Computed properties of Cd2Hg3ZnS6 (P3m1)

The starting structure is that of CdS (P6_3mc), with 1/2 of the Cd replaced by Hg and 1/6 of the Cd replaced by Zn in one ordered arrangement.

The geometry is from PBEsol (VASP, 450 eV cutoff) under symmetry constraints. Values from the hybrid HSE06 (VASP) and the machine-learned potential PET-OMat-S follow a separate relaxation.

Computing times, on virtual CPUs of a shared Intel Xeon server
Method | k-points | One run
PBEsol (VASP) | 7×7×1 | not given
r2SCAN (GPAW) | 7×7×1 | 4.5 min on 8 CPUs
TASK (VASP) | 7×7×1 | not given
B1WC (VASP) | 4×4×1 | not given
HSE06 (VASP) | 4×4×1 | not given
PET-OMat-S | n/a | under 1 s on 1 CPU
One run is the wall time to compute the 12-atom cell from scratch, at fixed geometry with those k-points, plus any analysis of its bands, orbitals and charges, which differs between methods. Semilocal runs correct the energies, forces and stresses of B1WC (VASP) and HSE06 (VASP) for a coarse k-mesh, and a single run's time leaves them out.

Spin-orbit coupling is left out of the properties listed below, though the crystal holds Hg. The formation energy's elemental references include the S8 molecule. The HSE06 k-mesh is coarse, which can put its gap about 0.05 eV off.

Band gap (eV): PBEsol gives 0.14, HSE06 gives 1.15
Formation energy (eV/atom): PBEsol gives −0.405, HSE06 gives −0.495, PET-OMat-S gives −0.393
Volume per atom (Å³): PBEsol gives 24.21, HSE06 gives 24.87, PET-OMat-S gives 25.56
Bulk modulus (GPa): PBEsol gives 62, PET-OMat-S gives 53
Harmonic-mean electron mass (m_e): HSE06 gives 0.116
Harmonic-mean hole mass (m_e): HSE06 gives 0.34

The PBEsol gap is so narrow that the bands may be crossed or inverted.

At 0 K, PBEsol finds no imaginary vibration at the zone centre.

The crystal is trigonal (P3m1). Its primitive cell in fractional coordinates:
a, b, c = 4.083, 4.083, 20.129 Å; α, β, γ = 90°, 90°, 120°
S 0 0 0.2814
S 0.6667 0.3333 0.1348
S 0 0 0.6216
S 0.6667 0.3333 0.4528
S 0 0 0.9652
S 0.6667 0.3333 0.7933
Zn 0 0 0.1659
Cd 0.6667 0.3333 0.009
Cd 0 0 0.4962
Hg 0.6667 0.3333 0.327
Hg 0 0 0.8393
Hg 0.6667 0.3333 0.6675

Zn has 4 S at 2.33 to 2.44 Å; Cd has 4 S at 2.51 to 2.53 Å; Hg has 4 S at 2.53 Å.